Relaxed structures: LaPt2Si2

One point defect at a time was put into LaPt2Si2: Si interstitial; La interstitial; C interstitial. The perfect cell has 25 atoms. Its lattice was held, and the atoms relaxed.

A neutral Si interstitial in LaPt2Si2 (I4/mmm), 25-atom cell, relaxed in PBEsol:
26
Lattice="6.3569 2.119 4.984 2.119 -6.3569 -4.984 6.3569 2.119 -4.984" pbc="T T T"
Pt 6.413 -4.235 -7.54
Pt 8.469 -2.129 -7.533
Si 8.44 -4.205 -6.233
La 10.588 -2.171 -4.994
La 6.354 -2.074 -4.992
La 6.36 1.652 -4.992
Si 4.344 -4.187 -3.787
Si 8.441 -4.205 -3.755
Si 8.501 -0.044 -3.755
Si 12.587 -0.044 -3.788
Si 4.245 0.004 -3.687
Pt 4.151 -2.111 -2.557
Pt 8.439 2.186 -2.63
Pt 8.47 -2.131 -2.453
Pt 6.418 -4.24 -2.446
Pt 6.409 -0.064 -2.371
Pt 10.512 0.005 -2.444
Si 10.602 2.12 -1.313
Si 2.142 -2.163 -1.245
Si 6.229 -2.165 -1.218
Si 10.7 -2.069 -1.211
Si 8.458 -2.113 -0.009
La 4.234 0 -0.009
La 8.476 0.476 -0.009
Pt 6.407 -0.062 2.353
Pt 8.439 2.186 2.613

A neutral La interstitial in LaPt2Si2 (I4/mmm), 25-atom cell, relaxed in PBEsol:
26
Lattice="6.3569 2.119 4.984 2.119 -6.3569 -4.984 6.3569 2.119 -4.984" pbc="T T T"
Pt 6.351 -4.317 -7.565
Pt 8.546 -2.329 -7.171
La 6.331 -2.145 -4.993
La 10.634 -1.879 -4.993
La 6.312 1.715 -4.993
Si 8.473 -0.082 -3.879
Si 4.377 -4.234 -3.811
Si 4.801 -0.141 -3.263
Si 12.14 -0.018 -3.261
Pt 3.699 -2.192 -2.859
Pt 8.545 -2.329 -2.814
Pt 8.401 2.165 -2.814
Pt 6.352 -4.318 -2.421
Pt 6.888 -0.089 -2.145
Pt 10.055 -0.075 -2.142
Si 5.784 -2.138 -1.74
Si 11.157 1.977 -1.739
Si 10.734 -2.116 -1.189
Si 6.207 1.952 -1.19
Si 2.115 -2.201 -1.123
La 8.037 -1.657 -0.008
La 4.255 -0.135 -0.009
La 8.903 1.49 -0.009
Si 6.208 1.952 1.172
Pt 6.887 -0.088 2.127
Pt 8.4 2.166 2.796

A neutral C interstitial in LaPt2Si2 (I4/mmm), 25-atom cell, relaxed in PBEsol:
26
Lattice="6.3569 2.119 4.984 2.119 -6.3569 -4.984 6.3569 2.119 -4.984" pbc="T T T"
Pt 6.564 -4.404 -7.33
Pt 8.56 -2.154 -7.332
La 6.421 -2.126 -4.993
La 10.817 -2.003 -4.993
Si 4.361 -4.222 -3.784
Si 4.354 -0.005 -3.787
Si 8.587 0.074 -3.836
Si 12.638 -0.032 -3.234
Pt 6.561 -4.404 -2.656
Pt 8.562 -2.152 -2.653
Pt 4.034 -2.112 -2.707
Pt 6.558 0.093 -2.645
Pt 8.579 2.236 -2.488
Pt 10.392 0.011 -2.295
Si 6.282 -2.15 -1.769
Si 10.719 -2.102 -1.22
Si 2.229 -2.045 -1.167
Si 6.542 2.084 -1.184
Si 10.709 2.116 -1.212
La 8.428 -4.061 -0.009
C 6.351 -2.141 -0.01
La 4.441 -0.154 -0.009
La 8.344 -0.185 -0.009
Si 6.541 2.084 1.169
Pt 8.579 2.236 2.471
Pt 6.555 0.092 2.628
